Relaxed structures: NbRhCuIn

In NbRhCuIn, one Nb atom in 8 was replaced by V or Hf. All runs used one cell of 32 atoms, in which the atoms and the lattice relaxed.

NbRhCuIn (F-43m), relaxed in PBEsol:
{"group": "F-43m", "cell": {"a": 6.285}, "sites": [["Cu", "4c", 0.25, 0.25, 0.25], ["In", "4b", 0, 0, 0.5], ["Nb", "4a", 0, 0, 0], ["Rh", "4d", 0.25, 0.25, 0.75]]}

NbRhCuIn (F-43m), relaxed in r2SCAN+SOC:
{"group": "F-43m", "cell": {"a": 6.321}, "sites": [["Cu", "4c", 0.25, 0.25, 0.25], ["In", "4b", 0, 0, 0.5], ["Nb", "4a", 0, 0, 0], ["Rh", "4d", 0.25, 0.25, 0.75]]}

NbRhCuIn (F-43m), relaxed in HSE06:
{"group": "F-43m", "cell": {"a": 6.311}, "sites": [["Cu", "4c", 0.25, 0.25, 0.25], ["In", "4b", 0, 0, 0.5], ["Nb", "4a", 0, 0, 0], ["Rh", "4d", 0.25, 0.25, 0.75]]}

NbRhCuIn (F-43m), relaxed in HISS:
{"group": "F-43m", "cell": {"a": 6.291}, "sites": [["Cu", "4c", 0.25, 0.25, 0.25], ["In", "4b", 0, 0, 0.5], ["Nb", "4a", 0, 0, 0], ["Rh", "4d", 0.25, 0.25, 0.75]]}

V substituting for Nb in NbRhCuIn (F-43m), 1 in 8, relaxed in r2SCAN:
{"group": "F-43m", "cell": {"a": 12.608}, "sites": [["Cu", "16e", 0.1184, 0.1184, 0.8816], ["Cu", "16e", 0.1258, 0.1258, 0.3742], ["In", "4c", 0.25, 0.25, 0.25], ["In", "4d", 0.25, 0.25, 0.75], ["In", "24f", 0, 0, 0.2508], ["Nb", "4b", 0, 0, 0.5], ["Nb", "24g", 0.0018, 0.25, 0.75], ["Rh", "16e", 0.1235, 0.1235, 0.1235], ["Rh", "16e", 0.1255, 0.1255, 0.6255], ["V", "4a", 0, 0, 0]]}

V substituting for Nb in NbRhCuIn (F-43m), 1 in 8, relaxed in PBEsol:
{"group": "F-43m", "cell": {"a": 12.536}, "sites": [["Cu", "16e", 0.119, 0.119, 0.881], ["Cu", "16e", 0.1257, 0.1257, 0.3743], ["In", "4c", 0.25, 0.25, 0.25], ["In", "4d", 0.25, 0.25, 0.75], ["In", "24f", 0, 0, 0.2506], ["Nb", "4b", 0, 0, 0.5], ["Nb", "24g", 0.0016, 0.25, 0.75], ["Rh", "16e", 0.1236, 0.1236, 0.1236], ["Rh", "16e", 0.1254, 0.1254, 0.6254], ["V", "4a", 0, 0, 0]]}

V substituting for Nb in NbRhCuIn (F-43m), 1 in 8, relaxed in r2SCAN+SOC:
{"group": "F-43m", "cell": {"a": 12.607}, "sites": [["Cu", "16e", 0.1184, 0.1184, 0.8816], ["Cu", "16e", 0.1259, 0.1259, 0.3741], ["In", "4c", 0.25, 0.25, 0.25], ["In", "4d", 0.25, 0.25, 0.75], ["In", "24f", 0, 0, 0.2508], ["Nb", "4b", 0, 0, 0.5], ["Nb", "24g", 0.0018, 0.25, 0.75], ["Rh", "16e", 0.1235, 0.1235, 0.1235], ["Rh", "16e", 0.1255, 0.1255, 0.6255], ["V", "4a", 0, 0, 0]]}

V substituting for Nb in NbRhCuIn (F-43m), 1 in 8, relaxed in HSE06:
{"group": "F-43m", "cell": {"a": 12.589}, "sites": [["Cu", "16e", 0.1184, 0.1184, 0.8816], ["Cu", "16e", 0.1261, 0.1261, 0.3739], ["In", "4c", 0.25, 0.25, 0.25], ["In", "4d", 0.25, 0.25, 0.75], ["In", "24f", 0, 0, 0.2514], ["Nb", "4b", 0, 0, 0.5], ["Nb", "24g", 0.0021, 0.25, 0.75], ["Rh", "16e", 0.1233, 0.1233, 0.1233], ["Rh", "16e", 0.1257, 0.1257, 0.6257], ["V", "4a", 0, 0, 0]]}

V substituting for Nb in NbRhCuIn (F-43m), 1 in 8, relaxed in HISS:
{"group": "F-43m", "cell": {"a": 12.548}, "sites": [["Cu", "16e", 0.1182, 0.1182, 0.8818], ["Cu", "16e", 0.1262, 0.1262, 0.3738], ["In", "4c", 0.25, 0.25, 0.25], ["In", "4d", 0.25, 0.25, 0.75], ["In", "24f", 0, 0, 0.2516], ["Nb", "4b", 0, 0, 0.5], ["Nb", "24g", 0.0022, 0.25, 0.75], ["Rh", "16e", 0.1232, 0.1232, 0.1232], ["Rh", "16e", 0.1258, 0.1258, 0.6258], ["V", "4a", 0, 0, 0]]}

Hf substituting for Nb in NbRhCuIn (F-43m), 1 in 8, relaxed in r2SCAN:
{"group": "F-43m", "cell": {"a": 12.667}, "sites": [["Cu", "16e", 0.1254, 0.1254, 0.3746], ["Cu", "16e", 0.1261, 0.1261, 0.8739], ["Hf", "4a", 0, 0, 0], ["In", "4c", 0.25, 0.25, 0.25], ["In", "4d", 0.25, 0.25, 0.75], ["In", "24f", 0, 0, 0.2498], ["Nb", "4b", 0, 0, 0.5], ["Nb", "24g", 0.0001, 0.25, 0.75], ["Rh", "16e", 0.1246, 0.1246, 0.6246], ["Rh", "16e", 0.1276, 0.1276, 0.1276]]}

Hf substituting for Nb in NbRhCuIn (F-43m), 1 in 8, relaxed in PBEsol:
{"group": "F-43m", "cell": {"a": 12.595}, "sites": [["Cu", "16e", 0.1254, 0.1254, 0.3746], ["Cu", "16e", 0.1259, 0.1259, 0.8741], ["Hf", "4a", 0, 0, 0], ["In", "4c", 0.25, 0.25, 0.25], ["In", "4d", 0.25, 0.25, 0.75], ["In", "24f", 0, 0, 0.2499], ["Nb", "4b", 0, 0, 0.5], ["Nb", "24g", 0.0002, 0.25, 0.75], ["Rh", "16e", 0.1246, 0.1246, 0.6246], ["Rh", "16e", 0.1275, 0.1275, 0.1275]]}

Hf substituting for Nb in NbRhCuIn (F-43m), 1 in 8, relaxed in r2SCAN+SOC:
{"group": "F-43m", "cell": {"a": 12.665}, "sites": [["Cu", "16e", 0.1254, 0.1254, 0.3746], ["Cu", "16e", 0.126, 0.126, 0.874], ["Hf", "4a", 0, 0, 0], ["In", "4c", 0.25, 0.25, 0.25], ["In", "4d", 0.25, 0.25, 0.75], ["In", "24f", 0, 0, 0.2498], ["Nb", "4b", 0, 0, 0.5], ["Nb", "24g", 0.0001, 0.25, 0.75], ["Rh", "16e", 0.1246, 0.1246, 0.6246], ["Rh", "16e", 0.1276, 0.1276, 0.1276]]}
